Relaxed structures: TiWRu3Co3

One point defect at a time was put into TiWRu3Co3: Ru-on-Ti antisite; Co vacancy (next to 2 Co, 6 Ru, 2 Ti and 2 W); Co-on-Ru antisite (next to 6 Co, 2 Ru, 2 Ti and 2 W). The perfect cell has 32 atoms. Its lattice was held, and the atoms relaxed.

A neutral Ru-on-Ti antisite in TiWRu3Co3 (P-4m2), 32-atom cell, relaxed in r2SCAN:
{"group": "I-4m2", "cell": {"a": 7.412, "c": 14.77}, "sites": [["Co", "8g", 0.2492, 0.2492, 0.5], ["Co", "8i", 0, 0.2467, 0.3809], ["Co", "8i", 0, 0.2536, 0.8796], ["Ru", "2d", 0, 0.5, 0.75], ["Ru", "8h", 0.2467, 0.2533, 0.75], ["Ru", "8i", 0, 0.2503, 0.122], ["Ru", "8i", 0, 0.2548, 0.6222], ["Ti", "2c", 0, 0.5, 0.25], ["Ti", "4e", 0, 0, 0.2504], ["W", "2a", 0, 0, 0], ["W", "2b", 0, 0, 0.5], ["W", "4f", 0, 0.5, 0.0031]]}

A neutral Ru-on-Ti antisite in TiWRu3Co3 (P-4m2), 32-atom cell, relaxed in PBEsol:
{"group": "I-4m2", "cell": {"a": 7.379, "c": 14.714}, "sites": [["Co", "8h", 0.2494, 0.2506, 0.75], ["Co", "8i", 0, 0.2462, 0.1287], ["Co", "8i", 0, 0.2532, 0.6306], ["Ru", "2a", 0, 0, 0], ["Ru", "8g", 0.2471, 0.2471, 0], ["Ru", "8i", 0, 0.2458, 0.8725], ["Ru", "8i", 0, 0.25, 0.3723], ["Ti", "2b", 0, 0, 0.5], ["Ti", "4f", 0, 0.5, 0.5004], ["W", "2c", 0, 0.5, 0.25], ["W", "2d", 0, 0.5, 0.75], ["W", "4e", 0, 0, 0.2528]]}

A neutral Co vacancy (next to 2 Co, 6 Ru, 2 Ti and 2 W) in TiWRu3Co3 (P-4m2), 32-atom cell, relaxed in r2SCAN:
{"group": "Imm2", "cell": {"a": 7.412, "b": 7.412, "c": 14.77}, "sites": [["Co", "2a", 0, 0, 0.1194], ["Co", "2a", 0, 0, 0.6162], ["Co", "2b", 0, 0.5, 0.6191], ["Co", "4c", 0.2454, 0, 0.4978], ["Co", "4c", 0.2497, 0, 0.9999], ["Co", "8e", 0.2499, 0.25, 0.3817], ["Ru", "2a", 0, 0, 0.3785], ["Ru", "2a", 0, 0, 0.8799], ["Ru", "2b", 0, 0.5, 0.3768], ["Ru", "2b", 0, 0.5, 0.8822], ["Ru", "4c", 0.2447, 0, 0.7495], ["Ru", "4c", 0.2498, 0.5, 0.7498], ["Ru", "8e", 0.2498, 0.255, 0.1215], ["Ti", "4d", 0, 0.2479, 0.2499], ["Ti", "4d", 0, 0.2544, 0.7505], ["W", "4d", 0, 0.2497, 0.0012], ["W", "4d", 0, 0.2518, 0.4995]]}

A neutral Co vacancy (next to 2 Co, 6 Ru, 2 Ti and 2 W) in TiWRu3Co3 (P-4m2), 32-atom cell, relaxed in PBEsol:
{"group": "Imm2", "cell": {"a": 7.379, "b": 7.379, "c": 14.714}, "sites": [["Co", "2a", 0, 0, 0.1198], ["Co", "2a", 0, 0, 0.617], ["Co", "2b", 0, 0.5, 0.6196], ["Co", "4c", 0.2456, 0, 0.498], ["Co", "4c", 0.2496, 0, 0.9999], ["Co", "8e", 0.2499, 0.2503, 0.8811], ["Ru", "2a", 0, 0, 0.3778], ["Ru", "2a", 0, 0, 0.8799], ["Ru", "2b", 0, 0.5, 0.3764], ["Ru", "2b", 0, 0.5, 0.8813], ["Ru", "4c", 0.2439, 0, 0.7501], ["Ru", "4c", 0.2493, 0, 0.2498], ["Ru", "8e", 0.2498, 0.2453, 0.6219], ["Ti", "4d", 0, 0.2499, 0.2493], ["Ti", "4d", 0, 0.2548, 0.7504], ["W", "4d", 0, 0.2508, 0.0016], ["W", "4d", 0, 0.2517, 0.4994]]}

A neutral Co-on-Ru antisite (next to 6 Co, 2 Ru, 2 Ti and 2 W) in TiWRu3Co3 (P-4m2), 32-atom cell, relaxed in r2SCAN:
32
Lattice="0 7.412 0 -7.412 0 0 3.706 3.706 7.3851" pbc="T T T"
W 0 0.03 0.013
Co -5.589 1.853 0.017
Co -1.823 1.853 0.017
W -3.706 3.711 0.008
W 0 3.676 0.013
Co -5.563 5.559 0.007
Co -1.849 5.559 0.007
W -3.706 7.407 0.008
Ru -3.706 1.853 1.779
Co 0 1.853 1.763
Co -5.585 3.68 1.755
Co -1.827 3.68 1.755
Ru -3.706 5.559 1.804
Ru 0 5.559 1.784
Co -5.585 7.438 1.755
Co -1.827 7.438 1.755
Ru -1.828 1.853 3.667
Ru 1.828 1.853 3.667
Ti -3.706 3.693 3.69
Ti 0 3.677 3.669
Ru -1.842 5.559 3.69
Ru 1.842 5.559 3.69
Ti -3.706 7.425 3.69
Ti 0 7.441 3.669
Ru -1.851 3.705 5.599
Ru 1.851 3.705 5.599
Co -3.706 5.559 5.624
Ru -1.851 7.413 5.599
Ru 1.851 7.413 5.599
Co -3.706 9.265 5.636
Co 0 9.265 5.64
Co 0 5.559 5.655

A neutral Co-on-Ru antisite (next to 6 Co, 2 Ru, 2 Ti and 2 W) in TiWRu3Co3 (P-4m2), 32-atom cell, relaxed in PBEsol:
32
Lattice="0 7.3795 0 -7.3795 0 0 3.6897 3.6897 7.3571" pbc="T T T"
W 0 0.032 0.017
Co -5.559 1.845 0.015
Co -1.821 1.845 0.015
W -3.69 3.695 0.006
W 0 3.658 0.017
Co -5.539 5.535 0.006
Co -1.84 5.535 0.006
W -3.69 7.374 0.006
Ru -3.69 1.845 1.779
Co 0 1.845 1.766
Co -5.556 3.666 1.757
Co -1.823 3.666 1.757
Ru -3.69 5.535 1.802
Ru 0 5.535 1.785
Co -5.556 7.403 1.757
Co -1.823 7.403 1.757
Ru -1.821 1.845 3.652
Ru 1.821 1.845 3.652
Ti -3.69 3.678 3.677
Ti 0 3.663 3.657
Ru -1.834 5.535 3.677
Ru 1.834 5.535 3.677
Ti -3.69 7.391 3.677
Ti 0 7.406 3.657
Ru -1.844 3.688 5.571
Ru 1.844 3.688 5.571
Co -3.69 5.535 5.596
Co 0 5.535 5.622
Ru -1.844 7.381 5.571
Ru 1.844 7.381 5.571
Co -3.69 9.224 5.605
Co 0 9.224 5.608
